Relaxed structures from a DFT study of interstitial Ta in YOF (R-3m)

They can include metastable forms and reference structures, such as a clean host or a free molecule. Learned potentials proposed many of the starting structures, and made any amorphous part.

A periodic cell (F22O22TaY22, charge +4, net moment 1 μB), relaxed in HSE06:
67
Lattice="7.5924 -6.5752 0 -7.5924 -2.1917 6.2998 -1.8981 -7.6711 -6.2998" pbc="T T T"
F 0.071 -8.666 -5.591
Y 1.779 -9.955 -4.838
Y 3.763 -13.169 -4.544
Y -1.897 -9.883 -4.544
O 0.038 -10.93 -4.019
O 2.3 -7.912 -3.963
O -1.916 -7.663 -4.027
O 3.768 -10.605 -3.938
Ta 3.793 -8.774 -2.9
O 0.011 -6.55 -2.38
O 0.024 -13.115 -2.339
O -5.692 -9.88 -2.305
O -1.867 -9.878 -2.315
O -3.815 -6.588 -2.34
O 2.097 -9.798 -2.194
O 5.484 -9.732 -2.173
O 3.831 -6.786 -2.199
Y -3.781 -10.97 -1.801
Y 0.043 -10.943 -1.78
Y -5.755 -7.717 -1.787
Y -1.892 -7.716 -1.806
Y -0.033 -4.339 -1.747
Y 1.708 -7.541 -1.506
Y 5.944 -7.496 -1.468
Y 3.767 -11.254 -1.445
F -1.799 -12.083 -0.768
F -3.8 -8.684 -0.764
F -0.019 -8.751 -0.717
F 3.793 -8.773 -0.687
F -7.645 -8.732 -0.721
F -1.874 -5.544 -0.7
F 1.89 -5.445 -0.687
F 0.059 -2.16 -0.67
F 1.857 -12.122 -0.625
F -3.756 -10.991 0.457
F -1.963 -14.235 0.727
F -0.04 -10.877 0.699
F -1.855 -7.732 0.697
F 1.861 -7.676 0.73
F 5.712 -7.627 0.74
F 0.004 -4.372 0.669
F 3.861 -4.404 0.683
F -5.764 -7.766 0.752
F -3.8 -4.44 0.756
Y -1.817 -12.081 1.492
Y -3.78 -8.611 1.483
Y -7.692 -8.718 1.692
Y 0.028 -8.749 1.738
Y 1.899 -5.472 1.745
Y 3.802 -8.781 1.761
Y -5.727 -5.475 1.79
Y -1.856 -5.467 1.761
O 1.893 -9.868 2.287
O -3.805 -6.609 2.292
O 0.017 -6.574 2.28
O 3.791 -6.59 2.278
O -7.67 -6.533 2.304
O -1.885 -3.283 2.258
O -2.22 -10.013 2.366
O 0.022 -8.754 3.95
O -5.723 -5.513 3.994
O -1.902 -5.488 3.983
Y -3.789 -6.606 4.51
Y 0.03 -6.523 4.502
Y -5.655 -3.293 4.515
F -3.854 -4.453 5.521
F -1.867 -7.622 5.615

A periodic cell (F22O22TaY22, charge +3, net moment 2 μB), relaxed in HSE06:
67
Lattice="7.5924 -6.5752 0 -7.5924 -2.1917 6.2998 -1.8981 -7.6711 -6.2998" pbc="T T T"
F 0.004 -8.766 -5.615
Y 1.731 -9.974 -4.732
Y 3.788 -13.141 -4.535
Y -1.924 -9.87 -4.544
O -0.023 -10.978 -3.998
O 3.801 -10.81 -3.953
O 2.033 -7.752 -3.965
O -1.898 -7.668 -4.019
Ta 3.798 -8.767 -3.151
O -0.002 -13.134 -2.296
O -5.692 -9.872 -2.307
O -1.881 -9.874 -2.302
O 2.036 -9.785 -2.347
O 5.562 -9.781 -2.339
O -3.807 -6.621 -2.302
O -0.034 -6.552 -2.311
Y -3.788 -10.965 -1.768
Y 0.021 -10.948 -1.767
Y -5.738 -7.702 -1.762
Y -1.904 -7.709 -1.776
Y -0.019 -4.346 -1.743
Y 3.795 -11.165 -1.573
Y 1.722 -7.563 -1.579
Y 5.863 -7.56 -1.572
F 3.794 -8.757 -0.846
F -5.675 -12.067 -0.714
F -1.886 -12.039 -0.704
F 1.884 -12.048 -0.682
F -7.587 -8.767 -0.68
F -3.796 -8.791 -0.706
F -0.002 -8.783 -0.698
F -1.893 -5.483 -0.694
F 1.898 -5.463 -0.701
F -0.001 -2.193 -0.689
F -1.896 -14.262 0.697
F 0.005 -10.943 0.694
F -5.697 -7.667 0.691
F -1.881 -7.678 0.679
F 1.889 -7.686 0.7
F 5.677 -7.66 0.711
F -3.794 -4.359 0.703
F -0.002 -4.383 0.677
F 3.806 -4.4 0.681
F -3.792 -10.969 0.84
Y -1.72 -12.162 1.576
Y -3.792 -8.561 1.57
Y -7.571 -8.804 1.74
Y -0.019 -8.777 1.764
Y 3.79 -8.761 1.765
Y 1.883 -5.504 1.755
Y -5.686 -5.442 1.773
Y -1.851 -5.448 1.759
O -2.033 -9.941 2.343
O 1.883 -9.851 2.299
O -7.557 -6.599 2.308
O 0.005 -6.592 2.292
O 3.791 -6.571 2.293
O -3.783 -6.529 2.298
O -1.897 -3.278 2.304
O -3.799 -8.915 3.95
O 0.026 -8.748 3.995
O -5.692 -5.482 4.015
O -1.89 -5.484 4.004
Y -3.785 -6.584 4.532
Y 0.017 -6.55 4.541
Y -5.666 -3.28 4.54
F -1.906 -7.655 5.615

A periodic cell (F22O22TaY22, charge +2, net moment 1 μB), relaxed in HSE06:
67
Lattice="7.5924 -6.5752 0 -7.5924 -2.1917 6.2998 -1.8981 -7.6711 -6.2998" pbc="T T T"
F -0.002 -8.772 -5.621
Y 1.733 -9.969 -4.716
Y 3.791 -13.126 -4.53
Y -1.926 -9.868 -4.543
O -0.036 -10.987 -4.008
O 3.794 -10.844 -3.969
O -1.898 -7.67 -4.021
O 1.991 -7.744 -3.969
Ta 3.797 -8.767 -3.152
O 1.99 -9.803 -2.354
O 0.002 -13.136 -2.298
O -5.69 -9.87 -2.31
O -1.882 -9.871 -2.303
O 5.604 -9.79 -2.334
O -3.804 -6.625 -2.306
O -0.043 -6.547 -2.309
Y -3.785 -10.964 -1.763
Y 0.03 -10.943 -1.768
Y -5.724 -7.693 -1.756
Y -1.908 -7.697 -1.769
Y -0.028 -4.348 -1.749
Y 3.792 -11.111 -1.614
Y 1.743 -7.585 -1.611
Y 5.861 -7.564 -1.587
F 3.791 -8.761 -0.835
F -5.672 -12.06 -0.712
F 1.886 -12.052 -0.683
F -1.887 -12.035 -0.704
F -7.576 -8.768 -0.681
F -3.794 -8.797 -0.707
F -0.009 -8.779 -0.688
F -1.9 -5.485 -0.689
F 1.885 -5.465 -0.698
F 0.004 -2.187 -0.682
F -1.882 -14.26 0.694
F 0.011 -10.946 0.685
F -5.69 -7.665 0.686
F -1.884 -7.673 0.679
F 1.89 -7.69 0.7
F 5.674 -7.665 0.708
F -3.797 -4.352 0.704
F -0.014 -4.382 0.678
F 3.795 -4.403 0.676
F -3.788 -10.965 0.831
Y -1.741 -12.14 1.608
Y -3.789 -8.615 1.61
Y -7.562 -8.802 1.746
Y 1.88 -5.508 1.748
Y -0.028 -8.782 1.764
Y 3.787 -8.761 1.76
Y -5.682 -5.453 1.765
Y -1.866 -5.457 1.753
O 1.884 -9.854 2.3
O -7.547 -6.603 2.305
O 0.001 -6.59 2.294
O 3.789 -6.571 2.291
O -3.786 -6.525 2.303
O -1.9 -3.28 2.306
O -1.988 -9.922 2.35
O -3.792 -8.881 3.966
O 0.038 -8.738 4.004
O -5.692 -5.48 4.017
O -1.888 -5.484 4.005
Y -3.789 -6.599 4.527
Y 0.02 -6.546 4.548
Y -5.664 -3.282 4.54
F -1.894 -7.651 5.62

A periodic cell (F22O22TaY22, charge +1), relaxed in HSE06:
67
Lattice="7.5924 -6.5752 0 -7.5924 -2.1917 6.2998 -1.8981 -7.6711 -6.2998" pbc="T T T"
F 0.002 -8.762 -5.612
Y 1.78 -9.94 -4.673
Y 3.805 -13.113 -4.525
Y -1.903 -9.859 -4.539
O -0.036 -10.984 -3.991
O 3.808 -10.872 -3.957
O -1.889 -7.665 -4.007
O 1.982 -7.711 -3.961
Ta 3.808 -8.759 -3.137
O 0.012 -13.137 -2.284
O -5.682 -9.861 -2.297
O -1.879 -9.862 -2.291
O 1.981 -9.815 -2.326
O 5.632 -9.811 -2.317
O -3.794 -6.631 -2.294
O -0.045 -6.541 -2.296
Y 0.044 -10.934 -1.762
Y -1.893 -7.689 -1.754
Y -3.779 -10.963 -1.75
Y -5.712 -7.686 -1.746
Y -0.026 -4.343 -1.743
Y 3.805 -11.102 -1.611
Y 1.775 -7.587 -1.615
Y 5.827 -7.584 -1.607
F 3.803 -8.752 -0.801
F 1.897 -12.056 -0.672
F -5.662 -12.049 -0.706
F -1.884 -12.032 -0.698
F -7.56 -8.762 -0.671
F -3.786 -8.797 -0.696
F -0.008 -8.77 -0.672
F -1.894 -5.483 -0.666
F 1.887 -5.455 -0.675
F 0.02 -2.185 -0.669
F -1.867 -14.259 0.695
F 0.028 -10.943 0.692
F -5.678 -7.654 0.686
F -1.877 -7.656 0.692
F 1.905 -7.681 0.719
F 5.685 -7.665 0.725
F -0.014 -4.377 0.692
F 3.801 -4.401 0.683
F -3.786 -4.342 0.716
F -3.784 -10.961 0.824
Y -1.755 -12.128 1.637
Y -3.783 -8.611 1.632
Y -7.547 -8.796 1.762
Y -0.025 -8.779 1.779
Y 3.796 -8.755 1.772
Y -1.863 -5.452 1.767
Y 1.893 -5.49 1.758
Y -5.676 -5.449 1.775
O -1.96 -9.899 2.345
O 1.894 -9.851 2.312
O -7.526 -6.597 2.315
O 0.009 -6.577 2.304
O 3.799 -6.564 2.301
O -3.778 -6.509 2.315
O -1.887 -3.273 2.318
O -3.79 -8.839 3.978
O 0.055 -8.732 4.012
O -5.686 -5.474 4.027
O -1.876 -5.48 4.018
Y -3.783 -6.594 4.546
Y 0.027 -6.552 4.563
Y -5.663 -3.281 4.559
F -1.883 -7.642 5.636

A periodic cell (F22O22TaY22, charge +5), relaxed in DD-RSH-CAM:
67
Lattice="7.5924 -6.5752 0 -7.5924 -2.1917 6.2998 -1.8981 -7.6711 -6.2998" pbc="T T T"
F 0.017 -8.652 -5.637
Y 1.742 -9.912 -5.003
Y 3.752 -13.131 -4.504
Y -1.894 -9.871 -4.515
O 3.748 -10.441 -4.132
O 0.099 -10.866 -3.975
O -1.896 -7.619 -3.989
Ta 3.784 -8.781 -3.062
O 0.04 -6.538 -2.357
O -0.014 -13.093 -2.325
O -1.881 -9.856 -2.312
O -3.807 -6.435 -2.322
O -5.726 -9.85 -2.244
O 5.353 -9.681 -2.231
O 2.323 -9.626 -2.062
O 3.787 -7.097 -2.041
Y -3.801 -10.959 -1.853
Y -0.008 -10.942 -1.768
Y -5.773 -7.655 -1.781
Y -1.897 -7.665 -1.816
Y -0.008 -4.354 -1.739
Y 1.67 -7.525 -1.392
Y 5.87 -7.582 -1.298
Y 3.804 -11.157 -1.245
F -3.804 -8.577 -0.869
F -1.825 -12.079 -0.814
F -0.011 -8.775 -0.726
F -7.699 -8.715 -0.73
F -1.827 -5.471 -0.658
F 1.928 -5.441 -0.689
F 1.829 -12.028 -0.627
F 0.003 -2.236 -0.646
F 4.03 -8.956 -0.288
F -3.868 -10.885 0.305
F -1.997 -14.241 0.711
F -0.063 -10.866 0.7
F -5.798 -7.728 0.702
F -1.857 -7.724 0.675
F 0.065 -4.384 0.733
F 3.85 -4.379 0.695
F 1.839 -7.658 0.781
F 5.794 -7.546 0.867
F -3.816 -4.616 0.912
Y -3.82 -8.619 1.301
Y -1.776 -12.108 1.368
Y -7.708 -8.709 1.694
Y 0.012 -8.756 1.767
Y 3.782 -8.755 1.838
Y -5.735 -5.494 1.824
Y -1.845 -5.495 1.792
Y 1.896 -5.444 1.781
O -2.363 -10.078 2.211
O -1.887 -3.289 2.246
O -5.285 -10.106 2.264
O 1.866 -9.867 2.306
O 0.016 -6.601 2.31
O 3.789 -6.552 2.315
O -7.705 -6.534 2.308
O -3.827 -6.748 2.357
O -0.089 -8.822 3.97
O -5.749 -5.517 3.995
O -1.92 -5.495 3.985
Y -3.794 -6.589 4.523
Y -0.007 -6.571 4.504
Y -5.711 -3.27 4.511
F -3.909 -4.477 5.433
F -1.952 -7.654 5.599

A periodic cell (F22O22TaY22, charge +4, net moment 1 μB), relaxed in DD-RSH-CAM:
67
Lattice="7.5924 -6.5752 0 -7.5924 -2.1917 6.2998 -1.8981 -7.6711 -6.2998" pbc="T T T"
F 0.08 -8.658 -5.586
Y 1.789 -9.945 -4.843
Y 3.763 -13.178 -4.55
Y -1.894 -9.884 -4.546
O 0.043 -10.928 -4.016
O 2.327 -7.925 -3.963
O -1.919 -7.664 -4.024
O 3.765 -10.582 -3.94
Ta 3.795 -8.776 -2.884
O 0.014 -6.55 -2.39
O 0.027 -13.114 -2.345
O -5.693 -9.88 -2.309
O -1.865 -9.877 -2.319
O -3.818 -6.588 -2.348
O 2.102 -9.8 -2.178
O 5.479 -9.733 -2.161
O 3.833 -6.788 -2.188
Y -3.781 -10.97 -1.807
Y 0.041 -10.943 -1.777
Y -5.754 -7.718 -1.787
Y -1.889 -7.713 -1.804
Y -0.033 -4.345 -1.742
Y 1.713 -7.541 -1.503
Y 5.941 -7.5 -1.468
Y 3.768 -11.256 -1.437
F -1.791 -12.091 -0.771
F -3.797 -8.675 -0.766
F 3.793 -8.773 -0.681
F -7.647 -8.725 -0.726
F -0.018 -8.744 -0.722
F -1.88 -5.547 -0.7
F 1.891 -5.448 -0.687
F 0.057 -2.156 -0.673
F 1.861 -12.126 -0.623
F -3.751 -10.992 0.427
F -1.968 -14.23 0.735
F -0.048 -10.871 0.705
F -1.855 -7.741 0.706
F 1.856 -7.673 0.729
F 5.718 -7.625 0.739
F 0.003 -4.37 0.671
F 3.868 -4.398 0.691
F -5.766 -7.776 0.762
F -3.801 -4.448 0.759
Y -1.83 -12.074 1.484
Y -3.781 -8.618 1.477
Y -7.706 -8.707 1.685
Y 0.038 -8.741 1.731
Y 1.901 -5.469 1.74
Y 3.802 -8.783 1.758
Y -5.729 -5.481 1.789
Y -1.857 -5.47 1.758
O 1.894 -9.871 2.288
O -3.805 -6.612 2.299
O 0.021 -6.569 2.282
O 3.792 -6.593 2.278
O -7.679 -6.527 2.307
O -1.885 -3.284 2.254
O -2.242 -10.024 2.365
O 0.02 -8.755 3.942
O -5.728 -5.512 3.99
O -1.902 -5.49 3.979
Y -3.792 -6.604 4.513
Y 0.032 -6.524 4.5
Y -5.657 -3.291 4.516
F -3.863 -4.457 5.519
F -1.864 -7.628 5.613

A periodic cell (F22O22TaY22, charge +3, net moment 2 μB), relaxed in DD-RSH-CAM:
67
Lattice="7.5924 -6.5752 0 -7.5924 -2.1917 6.2998 -1.8981 -7.6711 -6.2998" pbc="T T T"
F 0.008 -8.767 -5.61
Y 1.734 -9.972 -4.729
Y 3.786 -13.144 -4.536
Y -1.923 -9.871 -4.545
O -0.02 -10.976 -3.999
O 3.801 -10.805 -3.951
O 2.036 -7.755 -3.962
O -1.899 -7.669 -4.017
Ta 3.798 -8.766 -3.151
O -0.003 -13.135 -2.297
O -5.693 -9.871 -2.308
O -1.882 -9.874 -2.304
O 2.04 -9.783 -2.349
O 5.558 -9.779 -2.341
O -3.806 -6.617 -2.302
O -0.029 -6.555 -2.311
Y -3.788 -10.964 -1.767
Y 0.019 -10.95 -1.767
Y -5.738 -7.702 -1.761
Y -1.904 -7.709 -1.776
Y -0.017 -4.348 -1.744
Y 3.794 -11.161 -1.576
Y 1.726 -7.566 -1.581
Y 5.86 -7.562 -1.575
F 3.794 -8.757 -0.86
F -5.676 -12.066 -0.709
F -1.886 -12.04 -0.699
F 1.888 -12.044 -0.686
F -7.586 -8.767 -0.68
F -3.795 -8.79 -0.701
F 0.002 -8.78 -0.702
F -1.898 -5.48 -0.698
F 1.899 -5.47 -0.705
F -0.006 -2.191 -0.693
F -1.896 -14.256 0.701
F 0.001 -10.945 0.698
F -5.691 -7.67 0.695
F -1.886 -7.681 0.682
F 1.889 -7.685 0.695
F 5.678 -7.66 0.705
F -3.795 -4.36 0.698
F -0.004 -4.384 0.677
F 3.807 -4.394 0.685
F -3.793 -10.969 0.854
Y -1.723 -12.159 1.578
Y -3.791 -8.564 1.573
Y -7.573 -8.803 1.74
Y -0.016 -8.776 1.763
Y 3.79 -8.762 1.765
Y 1.884 -5.504 1.755
Y -5.686 -5.441 1.773
Y -1.852 -5.448 1.758
O -2.037 -9.943 2.345
O 1.884 -9.851 2.301
O -7.561 -6.596 2.307
O 0.006 -6.591 2.294
O 3.791 -6.573 2.295
O -3.783 -6.533 2.298
O -1.897 -3.279 2.305
O -3.799 -8.92 3.948
O 0.022 -8.749 3.995
O -5.692 -5.482 4.013
O -1.89 -5.482 4.002
Y -3.784 -6.581 4.533
Y 0.016 -6.551 4.542
Y -5.666 -3.28 4.541
F -1.907 -7.661 5.612

A periodic cell (F22O22TaY22, charge +2, net moment 1 μB), relaxed in DD-RSH-CAM:
67
Lattice="7.5924 -6.5752 0 -7.5924 -2.1917 6.2998 -1.8981 -7.6711 -6.2998" pbc="T T T"
F 0.003 -8.774 -5.618
Y 1.738 -9.964 -4.711
Y 3.79 -13.129 -4.532
Y -1.924 -9.868 -4.545
O -0.032 -10.985 -4.007
O 3.797 -10.841 -3.97
O -1.899 -7.671 -4.019
O 1.99 -7.744 -3.964
Ta 3.797 -8.766 -3.152
O 1.989 -9.799 -2.354
O 0 -13.137 -2.299
O -5.691 -9.87 -2.311
O -1.883 -9.871 -2.305
O 5.605 -9.79 -2.34
O -3.805 -6.621 -2.308
O -0.04 -6.55 -2.307
Y -3.786 -10.964 -1.763
Y 0.028 -10.944 -1.767
Y -5.722 -7.692 -1.754
Y -1.91 -7.696 -1.767
Y -0.026 -4.348 -1.749
Y 3.792 -11.101 -1.62
Y 1.741 -7.585 -1.61
Y 5.856 -7.569 -1.593
F 3.79 -8.76 -0.847
F -5.674 -12.059 -0.706
F -1.887 -12.038 -0.7
F 1.89 -12.049 -0.688
F -7.575 -8.767 -0.682
F -3.793 -8.798 -0.703
F -0.006 -8.776 -0.692
F -1.905 -5.481 -0.693
F 1.885 -5.471 -0.7
F -0.001 -2.185 -0.686
F -1.883 -14.254 0.697
F 0.009 -10.949 0.688
F -5.685 -7.669 0.69
F -1.888 -7.677 0.684
F 1.89 -7.687 0.696
F 5.676 -7.667 0.703
F -3.797 -4.352 0.7
F -0.015 -4.383 0.678
F 3.795 -4.396 0.68
F -3.787 -10.965 0.842
Y -1.739 -12.14 1.607
Y -3.79 -8.625 1.617
Y -7.564 -8.802 1.745
Y 1.881 -5.507 1.749
Y -0.025 -8.782 1.764
Y 3.788 -8.762 1.759
Y -5.679 -5.454 1.764
Y -1.867 -5.458 1.751
O 1.885 -9.855 2.302
O -7.55 -6.601 2.304
O 0.002 -6.589 2.295
O 3.789 -6.572 2.293
O -3.785 -6.53 2.305
O -1.899 -3.281 2.307
O -1.986 -9.926 2.35
O -3.794 -8.884 3.966
O 0.034 -8.74 4.004
O -5.691 -5.48 4.015
O -1.888 -5.482 4.003
Y -3.788 -6.596 4.528
Y 0.019 -6.548 4.548
Y -5.665 -3.282 4.541
F -1.895 -7.658 5.617

A periodic cell (F22O22TaY22, charge +1), relaxed in DD-RSH-CAM:
67
Lattice="7.5924 -6.5752 0 -7.5924 -2.1917 6.2998 -1.8981 -7.6711 -6.2998" pbc="T T T"
F 0.005 -8.763 -5.609
Y 1.787 -9.935 -4.668
Y 3.804 -13.117 -4.526
Y -1.903 -9.86 -4.539
O -0.031 -10.982 -3.991
O 3.807 -10.876 -3.956
O -1.889 -7.666 -4.004
O 1.979 -7.709 -3.96
Ta 3.808 -8.759 -3.137
O 0.012 -13.138 -2.285
O -5.683 -9.86 -2.298
O -1.879 -9.861 -2.292
O 1.978 -9.817 -2.327
O 5.635 -9.813 -2.318
O -3.793 -6.625 -2.293
O -0.04 -6.545 -2.296
Y -3.78 -10.962 -1.75
Y 0.04 -10.936 -1.761
Y -1.894 -7.689 -1.754
Y -5.711 -7.686 -1.746
Y -0.023 -4.346 -1.742
Y 3.805 -11.092 -1.616
Y 1.783 -7.592 -1.619
Y 5.82 -7.588 -1.612
F 3.803 -8.753 -0.806
F 1.9 -12.054 -0.674
F -5.663 -12.047 -0.702
F -1.886 -12.033 -0.695
F -7.56 -8.762 -0.671
F -3.785 -8.796 -0.694
F -0.005 -8.769 -0.675
F -1.898 -5.481 -0.668
F 1.89 -5.46 -0.677
F 0.017 -2.184 -0.672
F -1.87 -14.254 0.697
F 0.025 -10.945 0.695
F -5.674 -7.656 0.689
F -1.88 -7.658 0.694
F 1.907 -7.679 0.716
F 5.686 -7.668 0.721
F -0.014 -4.378 0.692
F 3.802 -4.397 0.686
F -3.787 -4.343 0.713
F -3.785 -10.961 0.828
Y -1.763 -12.123 1.641
Y -3.783 -8.62 1.636
Y -7.55 -8.794 1.762
Y -0.021 -8.777 1.779
Y 3.796 -8.756 1.773
Y -1.864 -5.451 1.767
Y 1.894 -5.49 1.759
Y -5.675 -5.449 1.774
O -1.956 -9.896 2.346
O 1.894 -9.853 2.313
O -7.531 -6.593 2.315
O 0.009 -6.575 2.305
O 3.798 -6.565 2.303
O -3.779 -6.515 2.314
O -1.886 -3.274 2.319
O -3.789 -8.835 3.978
O 0.05 -8.735 4.012
O -5.686 -5.473 4.024
O -1.875 -5.48 4.016
Y -3.783 -6.589 4.546
Y 0.027 -6.552 4.562
Y -5.663 -3.28 4.559
F -1.883 -7.646 5.633

A periodic cell (F22O22TaY22, charge +5), relaxed in r2SCAN:
67
Lattice="7.5924 -6.5752 0 -7.5924 -2.1917 6.2998 -1.8981 -7.6711 -6.2998" pbc="T T T"
F 0.002 -8.671 -5.65
Y 1.736 -9.921 -4.994
Y 3.758 -13.102 -4.507
Y -1.897 -9.866 -4.516
O 3.749 -10.491 -4.116
O 0.095 -10.871 -3.981
O -1.889 -7.617 -3.998
Ta 3.781 -8.777 -3.075
O -0.019 -13.092 -2.312
O -1.876 -9.855 -2.3
O 5.382 -9.692 -2.257
O 0.035 -6.538 -2.345
O -3.805 -6.442 -2.313
O -5.725 -9.852 -2.243
O 2.285 -9.643 -2.085
O 3.786 -7.049 -2.065
Y -3.799 -10.962 -1.838
Y 0.012 -10.931 -1.762
Y -5.775 -7.655 -1.777
Y -1.896 -7.665 -1.808
Y -0.018 -4.345 -1.729
Y 1.666 -7.526 -1.399
Y 3.803 -11.153 -1.263
Y 5.868 -7.577 -1.302
F -3.807 -8.605 -0.879
F -1.848 -12.063 -0.81
F -0.021 -8.778 -0.701
F -7.686 -8.729 -0.722
F -1.824 -5.471 -0.652
F 1.915 -5.432 -0.675
F 1.828 -12.034 -0.627
F 0.007 -2.236 -0.635
F 4.023 -8.938 -0.343
F -3.877 -10.886 0.364
F -1.977 -14.252 0.691
F -0.041 -10.887 0.691
F -5.792 -7.708 0.68
F -1.861 -7.705 0.659
F 0.056 -4.382 0.727
F 3.833 -4.392 0.68
F 1.86 -7.669 0.784
F 5.774 -7.551 0.876
F -3.815 -4.583 0.911
Y -3.821 -8.608 1.303
Y -1.76 -12.125 1.385
Y -7.667 -8.738 1.699
Y -0.017 -8.772 1.768
Y 3.779 -8.749 1.83
Y -5.735 -5.49 1.817
Y -1.843 -5.492 1.787
Y 1.892 -5.451 1.776
O -2.322 -10.052 2.221
O -1.889 -3.287 2.246
O -5.338 -10.074 2.281
O 1.858 -9.866 2.298
O -3.824 -6.736 2.342
O 0.015 -6.609 2.301
O -7.691 -6.55 2.307
O 3.79 -6.543 2.308
O -0.089 -8.82 3.981
O -5.744 -5.519 4.005
O -1.919 -5.502 3.994
Y -3.795 -6.614 4.525
Y -0.008 -6.572 4.516
Y -5.71 -3.272 4.516
F -3.886 -4.471 5.429
F -1.944 -7.641 5.616
